Relaxed structures: HfTiO4

One point defect at a time was put into HfTiO4: Hf-on-Ti antisite; Ti-on-Hf antisite; F interstitial. The perfect cell has 24 atoms. Its lattice was held, and the atoms relaxed.

A neutral Hf-on-Ti antisite in HfTiO4 (P21/m), 24-atom cell, relaxed in PBEsol (VASP):
24
Lattice="-6.175 3.8493 -0.0729 6.175 3.8493 0.0729 -0.1105 -3.8493 -9.2731" pbc="T T T"
O -2.928 0.962 -8.511
O 3.104 0.962 -8.443
Hf -3.263 -0.955 -7.946
Hf 2.912 -0.97 -7.873
O 1.192 -1 -7.026
O 1.192 2.925 -7.026
O -1.8 -0.998 -6.654
O -1.8 2.922 -6.654
Ti -0.201 -0.98 -5.864
Ti -0.201 2.905 -5.864
O -0.09 0.962 -5.468
O -0.076 4.812 -5.441
O -0.071 -1.004 -3.912
O -0.071 2.929 -3.912
Ti 0.085 4.812 -3.475
Hf 0.089 0.962 -3.416
O 1.687 4.812 -2.678
O 1.842 0.962 -2.63
O -1.226 4.812 -2.218
O -1.372 0.962 -2.128
Hf -2.949 4.812 -1.362
Hf 3.067 4.812 -1.286
O -3.313 2.9 -0.78
O 2.862 2.874 -0.707

A neutral Ti-on-Hf antisite in HfTiO4 (P21/m), 24-atom cell, relaxed in PBEsol (VASP):
24
Lattice="-6.175 3.8493 -0.0729 6.175 3.8493 0.0729 -0.1105 -3.8493 -9.2731" pbc="T T T"
O -3.032 0.962 -8.601
O 3.184 0.962 -8.545
Hf -3.131 -0.979 -7.994
Hf 3.044 -0.945 -7.921
O 1.431 -0.929 -6.852
O 1.431 2.854 -6.852
O -1.554 -0.981 -6.831
O -1.554 2.906 -6.831
Ti -0.063 -0.962 -5.819
Ti -0.063 2.887 -5.819
O -0.079 0.962 -5.36
O 0.016 4.812 -5.362
O -0.075 -0.963 -3.848
O -0.075 2.887 -3.848
Ti -0.114 0.962 -3.41
Ti 0.017 4.812 -3.407
O -1.661 0.962 -2.386
O 1.388 0.962 -2.429
O -1.509 4.812 -2.434
O 1.536 4.812 -2.378
Hf -3.155 4.812 -1.422
Ti 3.022 4.812 -1.311
O -3.252 2.844 -0.846
O 2.923 2.93 -0.773

A neutral F interstitial in HfTiO4 (P21/m), 24-atom cell, spin-polarized, relaxed in PBEsol (VASP):
25
Lattice="-6.175 3.8493 -0.0729 6.175 3.8493 0.0729 -0.1105 -3.8493 -9.2731" pbc="T T T"
O -3.116 0.962 -8.518
O 3.339 0.962 -8.393
Hf -3.141 -0.981 -7.93
Hf 3.034 -0.943 -7.857
O -1.556 -0.88 -6.792
O -1.556 2.805 -6.792
O 1.452 -0.93 -6.737
O 1.452 2.855 -6.737
Ti -0.079 -0.928 -5.791
Ti -0.079 2.852 -5.791
O -0.113 4.812 -5.403
O -0.061 0.962 -5.322
O -0.181 -0.949 -3.815
O -0.18 2.874 -3.815
Ti -0.08 4.812 -3.491
Ti -0.164 0.962 -3.338
O 1.594 4.812 -2.879
O -1.585 4.812 -2.451
O -1.672 0.962 -2.368
O 1.339 0.962 -2.34
Hf -3.18 4.812 -1.364
Hf 2.713 4.812 -1.243
O -3.199 2.89 -0.777
O 2.976 2.884 -0.704
F 1.001 4.812 -0.236
